Crystal record: RuCoAl2 (R-3m)

RuCoAl2 was derived from RuCoNi2 (R-3m; itself made from Co by substitution) by replacing Ni by Al.

How was it computed?
Quantum ESPRESSO relaxed the cell in PBE, with GBRV 1.5 ultrasoft PBE pseudopotentials, cutoffs of 45 Ry for the orbitals and 360 Ry for the density, and Gaussian smearing of 0.1 eV. That geometry also served for r2SCAN+rVV10 (VASP). A copy was also relaxed with the machine-learned potential SevenNet-l3i5.

Computing times, on virtual CPUs of a shared server
Method | k-points | One run
PBE (Quantum ESPRESSO) | 15×15×15 | 4.3 min on 8 CPUs
r2SCAN+rVV10 (VASP) | 15×15×15 | not given
SevenNet-l3i5 | n/a | under 1 s on 1 CPU
One run is the wall time to compute the 4-atom cell from scratch, at fixed geometry with those k-points, plus any analysis of its bands, orbitals and charges, which differs between methods.

The density of states is a broadened average over interpolated bands, and can be 20% or more from the value at the Fermi level itself. The Fermi velocity is from interpolated bands, which at times puts it 10 to 20% too low. The spins were started parallel, and another order may lie lower.

Where are the atoms?
The crystal is trigonal (R-3m). Its primitive cell in fractional coordinates:
a, b, c = 2.795, 2.795, 8.049 Å; α, β, γ = 90°, 100°, 120°
Co 0 0 0
Al 0.5061 0.253 0.7591
Al 0.4939 0.747 0.2409
Ru 0 0.5 0.5

What does the calculation predict?
Formation energy (eV/atom): PBE gives −0.268, SevenNet-l3i5 gives −0.357
Spin moment per atom (μB): PBE gives 0.17, r2SCAN+rVV10 gives 0.15
Volume per atom (Å³): PBE gives 13.34, SevenNet-l3i5 gives 13.58
Bulk modulus (GPa): SevenNet-l3i5 gives 193
Density of states at E_F (states/eV per atom): PBE gives 0.85, r2SCAN+rVV10 gives 0.77
Mean Fermi velocity (10⁵ m/s): PBE gives 3.3, r2SCAN+rVV10 gives 3.2

It has no band gap in PBE, and the states at the Fermi level are mainly Ru d and Co d.

What is known of its stability?
At 0 K, SevenNet-l3i5 finds it unstable, with imaginary vibration in a supercell of 64 atoms (down to 79i cm⁻¹).